YScCu2Ge2 (P3m1)

This crystal was derived from YScAu2Ge2 (P3m1) by replacing Au by Cu.

Method
We optimised the atoms and lattice with plane-wave r2SCAN in our DFT code, keeping the symmetry. For comparison we relaxed it with PBEsol (our DFT code), the machine-learned potential SevenNet-l3i5 and LDA (GPAW).

Computing times, on virtual CPUs of a shared AMD EPYC server
Method | k-points | One run
r2SCAN (our DFT code) | 10×10×5 | 66 s on 1 CPU
PBEsol (our DFT code) | 10×10×5 | 40 s on 1 CPU
LDA (GPAW) | 10×10×5 | not given
SCAN (GPAW) | 10×10×5 | not given
HSE12s+SOC (our DFT code) | 8×8×4 | 2.8 min on 16 CPUs
SevenNet-l3i5 | n/a | under 1 s on 1 CPU
One run is the wall time to compute the 6-atom cell from scratch, at fixed geometry with those k-points, plus any analysis of its bands, orbitals and charges, which differs between methods.

The density of states is a broadened average over interpolated bands, and can be 20% or more from the value at the Fermi level itself.

Structure
The crystal is trigonal (P3m1). Its primitive cell in POSCAR format:
YScCu2Ge2
1.0
-2.0884 3.6172 0
-2.0884 -3.6172 0
0 0 6.9751
Sc Ge Y Cu
1 2 1 2
Direct
0 0 0.4947
0.3333 0.6667 0.7029
0.6667 0.3333 0.2339
0 0 0.996
0.3333 0.6667 0.313
0.6667 0.3333 0.7562

Properties
Property | r2SCAN | PBEsol | SevenNet-l3i5 | LDA
Formation energy (eV/atom) | −0.746 | −0.729 | −0.675 | −0.754
Volume per atom (Å³) | 17.56 | 17.08 | 17.86 | 16.55
Bulk modulus (GPa) | n/a | 106 | 92 | n/a
Density of states at E_F (states/eV per atom) | 0.17 | 0.21 | n/a | 0.20
Shear modulus (GPa) | n/a | 72 | 41 | n/a
Debye temperature from elasticity (K) | n/a | 422 | 327 | n/a
Highest phonon at Γ (cm⁻¹) | 257 | 258 | 208 | n/a

It has no band gap in r2SCAN. It has none in HSE12s+SOC either.

Stability
At 0 K, r2SCAN finds no imaginary vibration at the zone centre.